Crystal record: Pb5HfV4O15 (Pmm2)

The starting structure is that of Pb5HfTi4O15 (Pmm2), with Ti replaced by V.

Method
VASP relaxed the atoms and the lattice in PBE+U, with PBE PAW potentials (O, V_pv, Hf_pv, Pb_d), a 520 eV cutoff, Gaussian smearing of 0.05 eV, U = 3.25 eV on V d and 6×1×5 k-points along the computed cell's own vectors. r2SCAN was run once at that geometry, with no U, from the same starting spins. The spins are collinear and spin–orbit coupling is left out, so no moment has an orbital part. An atom's moment is the part within a sphere round it, so the atoms' moments needn't add up to the cell's. In a test, such moments on V to Ni lay typically 0.2 to 0.4 μB from measured ordered moments. In a test, a search of spin orders like the one below ended with antiparallel spins for three in four known antiferromagnets, and with parallel ones for seven in eight ferromagnets.

Computing times, on virtual CPUs of a shared Intel Xeon server
Method | k-points | Work | Runs | Total CPU time
PBE+U (VASP) | 6×1×5 | 1 cell of 25 atoms, relaxed | 6 | 4.6 h
r2SCAN (VASP) | 6×1×5 | 1 cell of 25 atoms, fixed geometry | 1 | 2 h
A total includes any relaxation, mostly from another method's geometry, and further runs for band edges, spin states, other properties or references, whose cells and meshes can differ.

The PBE+U formation energy is against the pure elements, each relaxed by the same method but with no U on V. It includes the fitted corrections of Wang et al. (2021) that the Materials Project uses: −0.687 eV for each O and −1.700 eV for each V. In a test on known compounds, such values lay typically 0.05 eV per atom from measured enthalpies, and over 0.18 in one case of ten. It doesn't show whether the crystal is stable against other compounds.

Structure
The crystal is orthorhombic (Pmm2). Its 25-atom cell in JSON:
{"lattice_angstrom": [[3.8909, 0.0, 0.0], [0.0, 19.2759, 0.0], [0.0, 0.0, 4.8649]], "species": ["O", "O", "O", "O", "O", "O", "O", "O", "O", "O", "O", "O", "O", "O", "O", "V", "V", "V", "V", "Hf", "Pb", "Pb", "Pb", "Pb", "Pb"], "fractional": [[0.5, 0.0, 0.1087], [0.5, 0.2019, 0.1579], [0.5, 0.401, 0.1592], [0.5, 0.599, 0.1592], [0.5, 0.7981, 0.1579], [0.0, 0.0, 0.6296], [0.0, 0.2024, 0.6273], [0.0, 0.401, 0.6267], [0.0, 0.599, 0.6267], [0.0, 0.7976, 0.6273], [0.5, 0.8954, 0.6229], [0.5, 0.1046, 0.6229], [0.5, 0.302, 0.6321], [0.5, 0.5, 0.6324], [0.5, 0.698, 0.6321], [0.5, 0.2031, 0.506], [0.5, 0.401, 0.5062], [0.5, 0.599, 0.5062], [0.5, 0.7969, 0.506], [0.5, 0.0, 0.5036], [0.0, 0.8977, 0.942], [0.0, 0.1023, 0.942], [0.0, 0.3017, 0.9315], [0.0, 0.5, 0.9324], [0.0, 0.6983, 0.9315]]}

Spin moments in μB, in the same order of atoms:
PBE+U: 0.00 −0.08 0.08 −0.08 0.08 0.00 −0.01 0.01 −0.01 0.01 0.00 0.00 0.00 0.00 0.00 1.03 −1.03 1.03 −1.03 0.00 −0.01 0.01 0.00 0.00 0.00
r2SCAN: 0.00 0.10 −0.10 0.10 −0.10 0.00 0.00 0.00 0.00 0.00 0.00 0.00 0.00 0.00 0.00 −1.00 1.00 −1.00 1.01 0.00 0.01 −0.01 0.00 0.00 0.00

Results
Net spin moment of the 25-atom cell: PBE+U gives 0.00 μB, r2SCAN gives 0.01 μB
Formation energy: PBE+U gives −2.282 eV/atom
Volume: PBE+U gives 14.60 Å³ per atom

In PBE+U the state given has antiparallel spins that cancel, and a gap at the computed k-points. Its spins started with sizes of 3 μB on V. The crystal was first relaxed from a start with parallel spins, and two other patterns of signs were then tried at that geometry. The lower lay 6 meV per atom of V below the first state, so it was relaxed in its turn and is the one given. The first had parallel spins, with a net moment of 4.00 μB for this cell. So small a difference leaves the true order open. The relaxation kept the symmetry of the atoms and their starting spins. Any distortions of under 0.02 Å were then averaged out.